Relaxed structures: HfTi3O8

Shear strain was applied to HfTi3O8 between [100] and [010]. The strain is the decrease of the right angle between them, in hundredths of a radian. Indices refer to the conventional cell of the ordered crystal (Cm). Only the atoms relaxed in the strained cells.

HfTi3O8 (Cm), +2.25% shear strain between [100] and [010], relaxed in PBEsol (Quantum ESPRESSO):
12
Lattice="6.1956 -1.8308 -0.0001 6.2383 1.9707 -0.0001 -1.948 -0.0219 6.3451" pbc="T T T"
O 1.63 0.054 0.037
Ti 1.827 0.043 1.803
O 3.809 0.024 1.809
Hf 10.605 0.09 1.85
O 8.428 0.103 2.219
O 0.077 0.034 2.424
O 10.525 0.101 4.014
O 2.008 0.016 4.15
Ti -0.094 0.001 4.536
O 6.583 0.096 4.518
Ti 8.609 0.081 4.499
O 8.91 0.066 6.21

HfTi3O8 (Cm), +4.5% shear strain between [100] and [010], relaxed in PBEsol (Quantum ESPRESSO):
12
Lattice="6.1742 -1.7608 -0.0001 6.2597 2.0407 -0.0001 -1.948 -0.0438 6.3451" pbc="T T T"
O 1.625 0.108 0.036
O 3.805 0.047 1.806
Ti 1.825 0.085 1.802
Hf 10.604 0.18 1.852
O 8.427 0.205 2.217
O 0.074 0.067 2.425
O 10.524 0.202 4.012
O 2.008 0.031 4.151
Ti -0.093 0.006 4.534
O 6.588 0.19 4.52
Ti 8.613 0.162 4.501
O 8.915 0.131 6.211

HfTi3O8 (Cm), +6.75% shear strain between [100] and [010], relaxed in PBEsol (Quantum ESPRESSO):
12
Lattice="6.1529 -1.6909 -0.0001 6.2811 2.1107 -0.0001 -1.948 -0.0658 6.3451" pbc="T T T"
O 1.618 0.161 0.034
Ti 1.822 0.126 1.799
O 3.8 0.07 1.801
Hf 10.603 0.27 1.854
O 8.427 0.308 2.215
O 0.07 0.099 2.427
O 10.524 0.304 4.011
O 2.007 0.047 4.154
Ti -0.092 0.016 4.532
Ti 8.619 0.243 4.504
O 6.595 0.285 4.525
O 8.922 0.197 6.214
